Computed properties of Hg2Zn4SeTe5 (P3m1)

Hg2Zn4SeTe5 was derived from Cd2Zn4SeTe5 (P3m1; itself made from ZnTe by substitution) by replacing Cd by Hg.

How was it computed?
Structure relaxed by r2SCAN in our DFT code. Relaxed separately: PBEsol (our DFT code).

Computing times, on virtual CPUs of a shared AMD EPYC server
Method | k-points | One run
r2SCAN (our DFT code) | 7×7×1 | 1.7 min on 1 CPU
PBEsol (our DFT code) | 7×7×1 | 55 s on 1 CPU
TASK (GPAW) | 7×7×1 | not given
HSEsol (VASP) | 4×4×1 | not given
HSE06 (our DFT code) | 4×4×1 | 60 s on 2 CPUs
One run is the wall time to compute the 12-atom cell from scratch, at fixed geometry with those k-points, plus any analysis of its bands, orbitals and charges, which differs between methods.

Spin-orbit coupling is left out of the properties listed below, though the crystal holds Hg and Te. For the thermal conductivity, force constants were fitted to randomly displaced supercells, with k-meshes of their own, for the phonons' Boltzmann equation with three-phonon, four-phonon and isotope scattering. The crystal is perfect, ordered and at its 0 K volume, and conduction and scattering by electrons are left out. With PBEsol, half of about 90 measured crystals came within a fifth and nine in ten within a factor of 1.7, not counting the softest and most anharmonic, for which no value is given. Heat that tunnels between modes is added, by Wigner's formula. Where a gap was too narrow for Born charges, long-range dipole forces are left out, which in tests changed a value by up to about 10%. Where vibrations are sensitive to thermal motion, as here, PBEsol has typically come out a sixth too low. A random alloy can conduct several times less than an ordered one, and tens of times less if its masses differ widely.

Where are the atoms?
data_Hg2Zn4SeTe5
_symmetry_space_group_name_H-M 'P3m1'
_symmetry_Int_Tables_number 156
_cell_length_a 4.372
_cell_length_b 4.372
_cell_length_c 21.575
_cell_angle_alpha 90
_cell_angle_beta 90
_cell_angle_gamma 120
loop_
_atom_site_label
_atom_site_fract_x
_atom_site_fract_y
_atom_site_fract_z
Zn1 0.6667 0.3333 0.102
Zn2 0 0 0.2463
Zn3 0.3333 0.6667 0.4088
Zn4 0.6667 0.3333 0.5715
Se1 0 0 0.1325
Hg1 0 0 0.7409
Hg2 0.3333 0.6667 0.9253
Te1 0.3333 0.6667 0.2864
Te2 0.6667 0.3333 0.4489
Te3 0 0 0.6112
Te4 0.3333 0.6667 0.7962
Te5 0.6667 0.3333 0.9799

What is known of its stability?
At 0 K, r2SCAN finds no imaginary vibration at the zone centre, though the machine-learned potential PET-OMAD-S finds a vibration that is very soft or unstable.

What does the calculation predict?
Band gap (eV): r2SCAN gives 0.10, PBEsol gives 0.00
Formation energy (eV/atom): r2SCAN gives −0.444, PBEsol gives −0.319
Volume per atom (Å³): r2SCAN gives 29.77, PBEsol gives 29.07
Mean lattice thermal conductivity at 300 K (W/(m K)): PBEsol gives 1.11

The r2SCAN gap is so narrow that the bands may be crossed or inverted. TASK in the program GPAW disagrees on the band gap, giving 0.67 eV. The hybrid HSE06 in our DFT code disagrees on the band gap, giving 0.51 eV.